Relaxed structures: MgSiN2

Films of MgSiN2 with (100) faces were cut to different thicknesses. Each has the bulk's composition, and bare surfaces. The in-plane lattice was held at the bulk's, and all atoms relaxed.

The (100) surface of MgSiN2 (Pna21), 5.3 Å film, relaxed in PBEsol (VASP):
16
Lattice="6.47 0 0 0 4.9939 0 0 0 16.7856" pbc="T T F"
N 5.504 0.465 6.638
Mg 5.605 2.48 6.677
N 2.616 0.803 6.87
Si 2.466 2.414 7.209
Mg 0.829 0.04 7.292
N 3.864 3.301 7.345
Si 4.073 0.046 7.386
N 0.923 2.976 7.574
N 4.158 0.479 9.211
N 0.629 0.804 9.44
Si 0.838 2.543 9.4
Mg 4.064 2.537 9.493
Si 5.701 4.911 9.577
N 5.851 3.3 9.915
N 2.269 2.962 10.147
Mg 2.37 4.977 10.109

The (100) surface of MgSiN2 (Pna21), 7.9 Å film, relaxed in PBEsol (VASP):
24
Lattice="6.47 0 0 0 4.9939 0 0 0 19.4239" pbc="T T F"
N 5.491 0.48 6.536
Mg 5.624 2.489 6.607
N 2.604 0.769 6.947
Si 2.481 2.398 7.154
Mg 0.748 0.068 7.403
Si 4.13 0.052 7.416
N 3.879 3.287 7.354
N 0.958 2.985 7.623
N 4.227 0.43 9.202
N 0.599 0.777 9.417
Si 0.789 2.502 9.364
Mg 4.094 2.55 9.384
Mg 2.376 0.053 10.04
N 5.871 3.274 10.007
Si 5.681 0.005 10.06
N 2.243 2.927 10.222
N 5.512 0.488 11.801
Si 2.34 2.549 12.007
Mg 5.722 2.565 12.021
N 2.591 0.79 12.07
Si 3.989 4.895 12.27
N 3.866 3.266 12.477
Mg 0.846 4.986 12.817
N 0.979 2.977 12.888

The (100) surface of MgSiN2 (Pna21), 10.6 Å film, relaxed in PBEsol (VASP):
32
Lattice="6.47 0 0 0 4.9939 0 0 0 22.0622" pbc="T T F"
N 5.502 0.474 6.53
Mg 5.627 2.486 6.598
N 2.598 0.766 6.925
Si 2.473 2.394 7.134
N 3.871 3.286 7.339
Mg 0.746 0.069 7.44
Si 4.13 0.056 7.403
N 0.959 2.976 7.643
N 4.226 0.436 9.172
Mg 4.083 2.551 9.349
Si 0.779 2.492 9.377
N 0.604 0.767 9.466
N 5.856 3.27 10.014
Si 5.645 0.012 10.094
Mg 2.431 0.062 10.099
N 2.23 2.95 10.255
N 5.465 0.453 11.807
N 2.621 0.773 12.048
Si 2.41 2.509 11.968
Mg 5.666 2.559 11.963
N 3.839 3.264 12.596
Mg 0.848 0.054 12.713
Si 4.014 4.989 12.685
N 0.991 2.933 12.89
N 4.194 0.479 14.42
Mg 3.981 2.566 14.622
N 0.636 0.789 14.723
Si 0.895 2.553 14.659
Si 5.708 4.891 14.928
N 5.833 3.263 15.137
N 2.267 2.971 15.532
Mg 2.392 4.983 15.465
